Orthorhombic Ni4Cu3Al11 from first principles

The starting structure is that of Li3Pd4Sn11 (Amm2), with Pd replaced by Ni, Sn replaced by Al, and Li replaced by Cu.

Method
VASP relaxed the atoms and the lattice in PBE, with PBE PAW potentials (Al, Ni_pv, Cu), a 520 eV cutoff, Gaussian smearing of 0.1 eV and 4×5×5 k-points along the computed cell's own vectors. The spins are collinear and spin–orbit coupling is left out, so no moment has an orbital part. An atom's moment is the part within a sphere round it, so the atoms' moments needn't add up to the cell's.

Computing times, on virtual CPUs of a shared Intel Xeon server
Method | k-points | Work | Runs | Total CPU time
PBE (VASP) | 4×5×5 | 1 cell of 18 atoms, relaxed | 5 | 1.8 h
A total includes any relaxation, mostly from another method's geometry, and further runs for band edges, spin states, other properties or references, whose cells and meshes can differ.

The PBE formation energy is against the pure elements, each relaxed by the same method, and has no fitted corrections. In a test on known compounds, such values lay typically 0.05 eV per atom from measured enthalpies, and over 0.18 in one case of ten. It doesn't show whether the crystal is stable against other compounds.

Structure
The crystal is orthorhombic (Amm2). Its 18-atom cell in JSON:
{"lattice_angstrom": [[7.3896, 0.0, 0.0], [0.0, 4.2397, 4.1081], [0.0, -4.2397, 4.1081]], "species": ["Al", "Al", "Al", "Al", "Al", "Al", "Al", "Al", "Al", "Al", "Al", "Ni", "Ni", "Ni", "Ni", "Cu", "Cu", "Cu"], "fractional": [[0.6929, 0.1803, 0.1803], [0.6853, 0.8356, 0.8356], [0.6873, 0.6611, 0.3322], [0.6873, 0.3322, 0.6611], [0.3147, 0.8356, 0.8356], [0.3071, 0.1803, 0.1803], [0.3127, 0.3322, 0.6611], [0.3127, 0.6611, 0.3322], [0.0, 0.6555, 0.6555], [0.0, 0.8404, 0.1673], [0.0, 0.1673, 0.8404], [0.8347, 0.5078, 0.9912], [0.8347, 0.9912, 0.5078], [0.1653, 0.5078, 0.9912], [0.1653, 0.9912, 0.5078], [0.5, 0.4988, 0.9956], [0.5, 0.9956, 0.4988], [0.0, 0.3258, 0.3258]]}

Spin moments in μB, in the same order of atoms:
PBE: 0.00 0.00 0.00 0.00 0.00 0.00 0.00 0.00 0.00 0.00 0.00 0.00 0.00 0.00 0.00 0.00 0.00 0.00

Results
Net spin moment of the 18-atom cell: PBE gives 0.00 μB
Formation energy: PBE gives −0.316 eV/atom
Volume: PBE gives 14.30 Å³ per atom

In PBE the state given has no atom with a moment of 0.1 μB or more, and no gap or one of under 0.1 eV. Its spins started with sizes of 1.5 μB on Ni. The crystal was first relaxed from a start with parallel spins, and two other patterns of signs were then tried at that geometry. Both ended with much the same moments as the first. An order that wasn't tried may lie lower. The relaxation kept the symmetry of the atoms and their starting spins. Any distortions of under 0.02 Å were then averaged out.